BaIr8P4 (I4/m)

The starting structure is a calculated one from the Open Quantum Materials Database.

How was it computed?
r2SCAN: meta-GGA DFT (our DFT code), gave the structure
HSE06: hybrid DFT (our DFT code), at the r2SCAN geometry
PBEsol: plane-wave DFT (our DFT code), relaxed for itself
PET-OMat-S: machine-learned potential, relaxed for itself

Computing times, on virtual CPUs of a shared AMD EPYC server
Method | k-points | One run
r2SCAN (our DFT code) | 8×8×8 | 2.6 min on 1 CPU
r2SCAN (VASP) | 8×8×8 | not given
PBEsol (our DFT code) | 8×8×8 | 97 s on 1 CPU
r2SCAN+SOC (our DFT code) | 8×8×8 | 2 min on 4 CPUs
HSE06 (our DFT code) | 8×8×8 | 2.9 min on 16 CPUs
HSEsol (our DFT code) | 8×8×8 | 83 s on 16 CPUs
PET-OMat-S | n/a | under 1 s on 1 CPU
One run is the wall time to compute the 13-atom cell from scratch, at fixed geometry with those k-points, plus any analysis of its bands, orbitals and charges, which differs between methods.

The formation energy's elemental references include orthorhombic P. HSE06 tends to make a metal's bands too wide and its moments too large, so a GGA is often nearer to measurement. The density of states is a broadened average over interpolated bands, and can be 20% or more from the value at the Fermi level itself.

What does the calculation predict?
Property | Method and value
Formation energy (eV/atom) | r2SCAN gives −0.575, PBEsol gives −0.524, PET-OMat-S gives −0.495
Volume per atom (Å³) | r2SCAN gives 16.44, PBEsol gives 16.22, PET-OMat-S gives 16.86
Bulk modulus (GPa) | PBEsol gives 227, PET-OMat-S gives 199
Density of states within 0.4 eV of E_F (states/eV per atom) | r2SCAN gives 0.39, HSE06 gives 0.29, PBEsol gives 0.41
Shear modulus (GPa) | PBEsol gives 88, PET-OMat-S gives 72
Debye temperature from elasticity (K) | PBEsol gives 329, PET-OMat-S gives 299
Highest phonon at Γ (cm⁻¹) | PBEsol gives 520, PET-OMat-S gives 480

It has no band gap in r2SCAN, and the states at the Fermi level are mainly Ir d. It has none in HSE06 or HSEsol either.

What is known of its stability?
At 0 K, PBEsol finds no imaginary vibration at the zone centre.

Where are the atoms?
{"space_group": "I4/m (No. 87)", "abc_angstrom": [10.388, 10.388, 3.96], "angles": [90, 90, 90], "sites": [["P", "8h", 0.2366, 0.4405, 0], ["Ba", "2a", 0, 0, 0], ["Ir", "8h", 0.0141, 0.365, 0], ["Ir", "8h", 0.3386, 0.2526, 0]]}